Relaxed structures from a DFT study of As on Y's site in Y3Al5O12 (Ia-3d)

They can include metastable forms and reference structures, such as a clean host or a free molecule. Learned potentials proposed many of the starting structures, and made any amorphous part.

A periodic cell (Al20AsO48Y11, charge +2), relaxed in HSE06:
80
Lattice="6.0052 6.0052 -6.0052 6.0052 6.0052 6.0052 6.0052 -6.0052 -6.0052" pbc="T T T"
O 12.14 0.574 -9.981
Al 10.654 0.005 -9.033
Al 9.041 2.966 -9.019
O 13.196 2.286 -8.473
O 9.475 1.175 -8.445
Al 11.921 3.031 -7.432
O 8.447 3.304 -7.256
O 7.776 -0.387 -6.635
O 6.573 -4.205 -6.377
O 11.375 1.784 -6.328
O 12.601 4.22 -6.343
Al 9.041 4.475 -6.065
Al 8.991 -1.525 -6.02
Y 8.981 1.479 -6.004
Y 15.04 4.526 -5.975
Al 11.993 6.003 -6.004
Al 11.979 0.019 -5.932
O 6.568 1.755 -5.704
O 7.838 5.628 -5.66
O 10.233 -0.399 -5.455
O 13.797 6.362 -5.39
O 8.395 -2.661 -4.77
O 14.425 2.665 -4.792
O 9.58 3.371 -4.793
Y 6.037 -2.946 -4.532
Al 5.974 2.948 -4.536
Y 11.987 3.036 -4.482
O 6.366 -0.622 -4.24
O 12.398 0.608 -4.228
O 11.531 5.407 -4.196
O 8.674 1.149 -3.646
O 15.498 4.815 -3.603
O 4.758 2.35 -3.391
O 7.172 3.357 -3.381
O 9.031 7.155 -3.44
O 13.244 8.38 -3.392
Al 8.901 2.95 -3.059
Al 9.039 -2.926 -2.985
Y 4.505 -0.001 -3.006
Al 7.495 -0.004 -3.026
Y 10.508 0 -3.011
Al 3.023 3.006 -3.008
Al 10.368 5.97 -2.996
Y 13.512 5.998 -3.012
O 4.831 -2.402 -2.663
O 10.741 2.487 -2.644
O 13.232 3.62 -2.645
As 7.504 6.45 -2.565
O 8.625 -1.218 -2.399
O 2.621 1.206 -2.398
O 8.9 5.006 -2.431
O 6.388 0.608 -1.798
O 5.978 5.563 -1.842
O 11.546 6.57 -1.83
Y 6.054 2.923 -1.542
Al 11.995 3.013 -1.518
Y 12.037 9.005 -1.525
O 8.439 2.631 -1.202
O 3.641 3.388 -1.233
O 9.648 8.689 -1.223
O 4.253 -0.386 -0.655
O 7.833 6.538 -0.731
O 10.281 0.361 -0.519
O 11.351 4.22 -0.397
Al 0.11 -0.058 -0.079
Y 2.958 1.46 -0.084
Al 9.026 1.487 0.01
Y 8.979 4.474 0.049
Al 11.98 5.997 -0.039
Al 9.102 7.585 0.022
O 6.621 4.242 0.344
O 5.367 1.77 0.382
O 11.442 10.226 0.363
O 10.184 6.346 0.598
O 9.674 2.605 1.217
Al 6.024 2.988 1.473
O 8.651 4.769 2.376
O 4.782 3.549 2.6
Al 7.521 5.984 2.991
O 6.339 5.362 4.14

A periodic cell (Al20AsO48Y11, charge +1, net moment 1 μB), relaxed in HSE06:
80
Lattice="6.0052 6.0052 -6.0052 6.0052 6.0052 6.0052 6.0052 -6.0052 -6.0052" pbc="T T T"
O 11.782 0.665 -10.201
Al 10.577 0.035 -9.07
O 13.175 2.267 -8.525
O 9.407 1.195 -8.431
Al 11.921 3.02 -7.452
O 8.43 3.327 -7.24
O 7.787 -0.389 -6.612
O 6.61 -4.197 -6.404
O 12.604 4.209 -6.363
O 11.377 1.787 -6.33
Al 8.992 -1.533 -6.006
Al 11.952 0.007 -5.951
Y 8.977 1.49 -5.99
Al 9.02 4.487 -6.034
Y 15.036 4.518 -5.981
Al 6.067 5.984 -6.009
Al 11.995 6.002 -6.004
O 6.586 1.77 -5.683
O 7.817 5.642 -5.6
O 10.215 -0.393 -5.432
O 13.796 6.351 -5.388
O 8.401 -2.679 -4.765
O 14.423 2.646 -4.801
O 9.604 3.368 -4.797
Y 6.006 -3.003 -4.545
Al 5.997 2.975 -4.523
Y 11.99 3.028 -4.491
O 6.367 -0.613 -4.229
O 12.397 0.596 -4.238
O 11.587 5.403 -4.203
O 8.672 1.168 -3.629
O 15.44 4.806 -3.609
O 4.771 2.366 -3.39
O 7.2 3.412 -3.368
O 9.179 7.167 -3.418
O 13.235 8.404 -3.395
Y 4.505 -0.003 -3.009
Al 7.503 -0.002 -3.022
Y 10.51 0.017 -2.989
Al 3.021 3.005 -3.008
Al 8.951 3.003 -3.024
Al 10.44 5.943 -2.969
Y 13.513 6.004 -3.006
Al 15.023 8.989 -3.014
O 4.816 -2.405 -2.665
O 13.231 3.621 -2.659
O 10.784 2.421 -2.648
As 7.498 6.441 -2.576
O 8.625 -1.233 -2.409
O 2.628 1.207 -2.402
O 9.254 4.8 -2.336
O 6.382 0.602 -1.797
O 5.833 5.596 -1.842
O 11.613 6.585 -1.811
Y 6.05 2.942 -1.547
Al 12.011 3.011 -1.526
Y 12.044 9.025 -1.515
O 8.405 2.601 -1.197
O 3.626 3.379 -1.227
O 9.643 8.685 -1.219
O 7.842 6.489 -0.742
O 4.239 -0.385 -0.638
O 10.241 0.356 -0.576
O 11.389 4.208 -0.382
Y 2.962 1.46 -0.06
Al 9.01 1.48 0.009
Y 9.011 4.462 -0.01
Al 12.003 5.996 -0.022
Al 9.096 7.562 0.012
O 6.615 4.244 0.319
O 5.385 1.778 0.374
O 11.418 10.218 0.364
O 10.198 6.344 0.592
O 9.636 2.623 1.204
Al 6.025 3.005 1.467
O 8.65 4.781 2.387
O 4.801 3.577 2.607
Al 3.066 3.059 3.007
Al 7.513 5.988 2.998
O 6.342 5.381 4.168

A periodic cell (Al20AsO48Y11), relaxed in HSE06:
80
Lattice="6.0052 6.0052 -6.0052 6.0052 6.0052 6.0052 6.0052 -6.0052 -6.0052" pbc="T T T"
O 11.585 0.681 -10.289
Al 10.564 0.003 -9.039
O 13.224 2.289 -8.562
O 9.382 1.193 -8.423
Al 11.963 2.994 -7.476
O 8.423 3.33 -7.233
O 7.793 -0.396 -6.604
O 6.614 -4.21 -6.414
O 12.61 4.198 -6.373
O 11.384 1.777 -6.35
Al 8.99 -1.54 -5.996
Al 11.93 -0.027 -6
Y 8.982 1.48 -5.998
Al 9.006 4.488 -6.025
Y 15.035 4.515 -5.982
Al 6.029 5.994 -5.99
O 6.591 1.77 -5.673
O 7.798 5.64 -5.572
O 10.196 -0.401 -5.384
O 13.8 6.353 -5.396
O 8.402 -2.694 -4.769
O 14.41 2.632 -4.806
O 9.609 3.362 -4.802
Y 5.985 -3.066 -4.539
Al 6.003 2.977 -4.514
Y 11.996 3.008 -4.499
O 12.399 0.581 -4.26
O 6.364 -0.608 -4.221
O 11.618 5.401 -4.219
O 8.671 1.17 -3.627
O 15.401 4.787 -3.609
O 4.767 2.377 -3.387
O 7.215 3.42 -3.369
O 9.293 7.188 -3.427
O 13.228 8.396 -3.386
Y 4.505 -0.007 -3.006
Al 7.505 -0.002 -3.017
Y 10.513 0.002 -3
Al 8.97 3.003 -3.014
Al 10.494 5.941 -2.97
Y 13.524 5.998 -3.007
Al 15.019 8.984 -3.014
O 4.819 -2.427 -2.66
O 10.798 2.39 -2.657
O 13.218 3.613 -2.66
As 7.616 6.384 -2.649
O 8.625 -1.238 -2.414
O 2.626 1.199 -2.412
O 9.374 4.759 -2.33
O 6.376 0.593 -1.798
O 5.639 5.44 -1.758
O 11.648 6.58 -1.796
Y 6.027 3.02 -1.546
Al 12.006 3.002 -1.524
Y 12.042 9.019 -1.512
O 8.403 2.608 -1.203
O 3.588 3.35 -1.215
O 9.646 8.679 -1.208
O 7.844 6.462 -0.754
O 4.233 -0.388 -0.626
O 10.212 0.347 -0.633
O 11.406 4.191 -0.361
Al 5.999 0 -0.009
Y 2.961 1.453 -0.047
Al 9.012 1.479 -0.003
Y 9.02 4.467 -0.026
Al 12.014 5.984 -0.009
Al 9.079 7.546 0.006
O 6.633 4.232 0.347
O 5.389 1.786 0.36
O 11.411 10.208 0.364
O 10.203 6.346 0.59
O 9.601 2.642 1.193
Al 6.024 2.996 1.474
O 8.657 4.778 2.4
O 4.807 3.582 2.614
Al 3.06 3.042 3.006
Al 7.507 5.982 2.989
Al 9.01 9.003 2.999
O 6.345 5.375 4.17

A periodic cell (Al20AsO48Y11, charge +2), relaxed in DD-RSH-CAM:
80
Lattice="6.0052 6.0052 -6.0052 6.0052 6.0052 6.0052 6.0052 -6.0052 -6.0052" pbc="T T T"
O 12.182 0.563 -9.936
Al 10.671 0.008 -9.015
Al 9.046 2.966 -9.02
O 9.483 1.178 -8.461
O 13.182 2.284 -8.456
Al 11.919 3.027 -7.427
O 8.468 3.3 -7.256
O 7.778 -0.381 -6.623
O 6.559 -4.205 -6.38
O 11.373 1.788 -6.318
O 12.577 4.219 -6.336
Al 9.04 4.476 -6.069
Al 8.985 -1.527 -6.024
Y 8.982 1.482 -6.009
Y 15.052 4.528 -5.966
Al 11.989 6 -6.004
Al 11.966 0.014 -5.932
O 6.546 1.755 -5.708
O 7.835 5.633 -5.714
O 10.226 -0.403 -5.471
O 13.805 6.356 -5.398
O 8.401 -2.662 -4.775
O 14.449 2.674 -4.793
O 9.553 3.373 -4.791
Y 6.045 -2.95 -4.528
Al 5.974 2.944 -4.534
Y 11.974 3.044 -4.484
O 6.364 -0.614 -4.236
O 12.392 0.587 -4.235
O 11.518 5.425 -4.187
O 8.681 1.133 -3.637
O 15.511 4.823 -3.584
O 4.76 2.365 -3.385
O 7.177 3.305 -3.377
O 9.025 7.181 -3.408
O 13.242 8.39 -3.386
Al 8.895 2.917 -3.065
Al 9.051 -2.927 -2.988
Y 4.505 -0.002 -3.007
Al 7.495 -0.014 -3.027
Y 10.508 -0.019 -3.03
Al 3.026 3.006 -3.01
Al 10.351 5.989 -2.992
Y 13.514 6.004 -3.007
O 4.836 -2.412 -2.664
O 13.223 3.612 -2.654
O 10.74 2.507 -2.647
As 7.507 6.472 -2.541
O 8.63 -1.225 -2.42
O 2.618 1.202 -2.417
O 8.857 5.053 -2.442
O 6.391 0.589 -1.803
O 5.986 5.594 -1.817
O 11.539 6.553 -1.826
Y 6.061 2.905 -1.54
Al 11.991 3.017 -1.516
Y 12.037 9.001 -1.526
O 8.453 2.629 -1.201
O 3.612 3.379 -1.232
O 9.649 8.7 -1.217
O 7.848 6.554 -0.731
O 4.249 -0.38 -0.639
O 10.283 0.358 -0.501
O 11.369 4.218 -0.388
Al 0.115 -0.065 -0.112
Y 2.95 1.465 -0.102
Al 9.031 1.487 0.013
Y 8.972 4.479 0.047
Al 11.975 5.996 -0.038
Al 9.104 7.588 0.019
O 6.614 4.235 0.342
O 5.397 1.771 0.372
O 11.469 10.226 0.364
O 10.18 6.346 0.588
O 9.655 2.614 1.213
Al 6.029 2.983 1.473
O 8.653 4.773 2.384
O 4.787 3.532 2.596
Al 7.521 5.982 2.98
O 6.333 5.37 4.123

A periodic cell (Al20AsO48Y11), relaxed in DD-RSH-CAM:
80
Lattice="6.0052 6.0052 -6.0052 6.0052 6.0052 6.0052 6.0052 -6.0052 -6.0052" pbc="T T T"
O 11.543 0.674 -10.304
Al 10.562 -0.003 -9.029
O 13.223 2.296 -8.557
O 9.374 1.195 -8.441
Al 11.957 2.989 -7.471
O 8.435 3.33 -7.228
O 7.796 -0.399 -6.58
O 6.597 -4.212 -6.419
O 11.392 1.764 -6.353
O 12.585 4.195 -6.371
Al 8.984 -1.55 -5.988
Al 11.872 -0.055 -5.993
Al 6.019 -0.025 -6.01
Y 8.973 1.481 -5.992
Al 9.006 4.491 -6.025
Y 15.039 4.521 -5.972
Al 6.025 5.992 -5.976
O 6.582 1.775 -5.677
O 7.801 5.649 -5.593
O 10.171 -0.409 -5.362
O 13.799 6.354 -5.409
O 8.434 -2.728 -4.766
O 14.428 2.633 -4.811
O 9.6 3.361 -4.809
Y 5.966 -3.085 -4.541
Al 6.006 2.975 -4.514
Y 11.997 3.001 -4.509
O 12.392 0.558 -4.27
O 6.37 -0.592 -4.222
O 11.617 5.425 -4.22
O 8.67 1.175 -3.614
O 15.391 4.789 -3.605
O 4.766 2.396 -3.39
O 7.214 3.392 -3.368
O 13.228 8.414 -3.386
O 9.284 7.175 -3.3
Y 4.51 -0.011 -3.018
Al 7.505 0.004 -3.018
Y 10.511 0.02 -2.986
Al 8.97 3.005 -3.015
Al 15.013 3.006 -3.019
Y 13.531 6.003 -3.013
Al 15.017 8.983 -3.015
Al 10.517 5.912 -2.945
O 4.822 -2.447 -2.661
O 10.807 2.387 -2.664
O 13.206 3.602 -2.671
As 7.685 6.467 -2.625
O 8.63 -1.23 -2.44
O 2.62 1.198 -2.442
O 9.413 4.724 -2.341
O 6.371 0.572 -1.801
O 11.665 6.555 -1.789
O 5.554 5.406 -1.714
Y 6.023 3.039 -1.55
Al 12.004 3.001 -1.529
Y 12.051 9.033 -1.51
O 8.415 2.611 -1.202
O 3.547 3.351 -1.225
O 9.653 8.713 -1.196
O 7.907 6.487 -0.791
O 4.225 -0.382 -0.621
O 10.203 0.348 -0.628
O 11.424 4.181 -0.356
Y 2.942 1.455 -0.121
Al 5.992 0.006 -0.015
Al 9.007 1.482 -0.004
Y 9.028 4.472 -0.042
Al 9.108 7.562 0.004
O 6.625 4.233 0.35
O 5.399 1.793 0.354
O 11.43 10.21 0.37
O 10.212 6.349 0.58
O 9.584 2.649 1.185
Al 6.029 2.993 1.47
O 8.662 4.778 2.414
O 4.813 3.559 2.614
Al 3.085 3.076 3.01
Al 7.503 5.974 2.975
O 6.348 5.386 4.165

A periodic cell (Al20AsO48Y11, charge +1, net moment 1 μB), relaxed in HSE06:
80
Lattice="6.0052 6.0052 -6.0052 6.0052 6.0052 6.0052 6.0052 -6.0052 -6.0052" pbc="T T T"
O 11.743 0.67 -10.234
Al 10.572 0.042 -9.081
O 13.161 2.254 -8.523
O 9.404 1.197 -8.429
Al 11.912 3.02 -7.45
O 8.426 3.33 -7.237
O 7.786 -0.393 -6.609
O 6.616 -4.196 -6.409
O 12.604 4.208 -6.366
O 11.381 1.785 -6.327
Al 8.991 -1.537 -6.002
Y 8.974 1.49 -5.987
Al 9.017 4.49 -6.031
Y 15.034 4.518 -5.982
Al 6.059 5.987 -5.997
Al 11.992 6 -6
Al 11.941 0.002 -5.941
O 6.59 1.772 -5.68
O 7.814 5.641 -5.583
O 10.212 -0.394 -5.435
O 13.796 6.352 -5.387
O 8.406 -2.688 -4.761
O 14.422 2.643 -4.803
O 9.606 3.368 -4.799
Y 5.999 -3.015 -4.547
Al 6.001 2.979 -4.52
Y 11.991 3.028 -4.491
O 6.367 -0.618 -4.229
O 12.4 0.594 -4.239
O 11.587 5.408 -4.206
O 8.667 1.176 -3.625
O 15.44 4.803 -3.604
O 4.775 2.367 -3.388
O 7.202 3.429 -3.368
O 9.174 7.158 -3.396
O 13.235 8.407 -3.399
Y 4.505 -0.007 -3.013
Al 7.501 -0.002 -3.024
Y 10.51 0.03 -2.976
Al 3.023 3.009 -3.01
Al 8.959 3.015 -3.021
Al 10.446 5.933 -2.962
Y 13.514 6.002 -3.008
Al 15.019 8.992 -3.017
O 4.811 -2.405 -2.666
O 13.231 3.623 -2.658
O 10.792 2.403 -2.649
As 7.499 6.451 -2.564
O 8.622 -1.234 -2.41
O 2.629 1.21 -2.406
O 9.291 4.77 -2.331
O 5.838 5.618 -1.851
O 6.381 0.598 -1.795
O 11.617 6.588 -1.81
Y 6.056 2.937 -1.548
Al 12.011 3.012 -1.526
Y 12.047 9.027 -1.515
O 8.399 2.598 -1.195
O 3.627 3.38 -1.227
O 9.639 8.688 -1.222
O 7.857 6.492 -0.754
O 4.236 -0.384 -0.638
O 10.232 0.356 -0.594
O 11.393 4.204 -0.375
Y 2.956 1.456 -0.065
Al 9.01 1.479 0.009
Y 9.018 4.463 -0.022
Al 12.007 5.994 -0.019
Al 9.107 7.564 0.012
O 6.611 4.249 0.311
O 5.383 1.778 0.376
O 11.416 10.216 0.364
O 10.205 6.344 0.594
O 9.632 2.63 1.199
Al 6.026 3.008 1.463
O 8.649 4.781 2.382
O 4.805 3.574 2.606
Al 3.076 3.068 3.002
Al 7.514 5.986 2.998
O 6.348 5.385 4.175

A periodic cell (Al20AsO48Y11, charge +1, net moment 1 μB), relaxed in DD-RSH-CAM:
80
Lattice="6.0052 6.0052 -6.0052 6.0052 6.0052 6.0052 6.0052 -6.0052 -6.0052" pbc="T T T"
O 11.683 0.688 -10.282
Al 10.568 0.07 -9.104
O 13.125 2.263 -8.508
O 9.393 1.207 -8.448
Al 11.884 3.03 -7.438
O 8.439 3.327 -7.234
O 7.791 -0.393 -6.589
O 6.614 -4.195 -6.425
O 12.574 4.208 -6.359
O 11.38 1.792 -6.312
Al 8.988 -1.544 -6.003
Y 8.965 1.491 -5.976
Al 9.01 4.49 -6.029
Y 15.044 4.522 -5.975
Al 6.052 5.994 -6
Al 11.986 5.997 -5.995
Al 11.918 0.002 -5.931
O 6.577 1.776 -5.682
O 7.806 5.646 -5.622
O 10.205 -0.399 -5.454
O 13.798 6.344 -5.394
O 8.431 -2.712 -4.762
O 14.452 2.649 -4.803
O 9.591 3.371 -4.8
Y 5.982 -3.037 -4.557
Al 6.008 2.982 -4.518
Y 11.982 3.035 -4.485
O 6.369 -0.603 -4.225
O 12.395 0.571 -4.245
O 11.582 5.423 -4.197
O 8.671 1.166 -3.617
O 15.445 4.813 -3.589
O 4.782 2.382 -3.386
O 7.212 3.392 -3.362
O 13.231 8.428 -3.399
O 9.153 7.142 -3.302
Y 4.503 -0.018 -3.024
Al 7.505 -0.008 -3.025
Y 10.511 0.037 -2.968
Al 3.029 3.014 -3.013
Al 8.969 3.011 -3.015
Y 13.512 6.003 -3.007
Al 10.449 5.911 -2.935
O 4.804 -2.417 -2.668
O 10.806 2.392 -2.653
O 13.228 3.616 -2.665
As 7.493 6.524 -2.495
O 8.627 -1.239 -2.433
O 2.631 1.206 -2.431
O 9.363 4.713 -2.313
O 5.856 5.716 -1.864
O 6.379 0.573 -1.799
O 11.627 6.57 -1.799
Y 6.075 2.888 -1.551
Al 12.013 3.012 -1.531
Y 12.056 9.038 -1.514
O 8.402 2.58 -1.194
O 3.604 3.375 -1.229
O 9.64 8.702 -1.216
O 7.89 6.505 -0.75
O 4.23 -0.382 -0.623
O 10.221 0.351 -0.599
O 11.42 4.194 -0.366
Y 2.937 1.454 -0.114
Al 9.008 1.473 0.01
Y 9.036 4.453 -0.045
Al 12.015 5.99 -0.014
Al 9.132 7.575 0.019
O 6.585 4.247 0.285
O 5.407 1.776 0.37
O 11.434 10.216 0.367
O 10.21 6.342 0.579
O 9.606 2.638 1.189
Al 6.029 3.008 1.456
O 8.646 4.785 2.397
O 4.811 3.555 2.601
Al 9.005 2.993 2.984
Al 3.099 3.079 3.002
Al 7.511 5.985 2.992
O 6.344 5.394 4.166
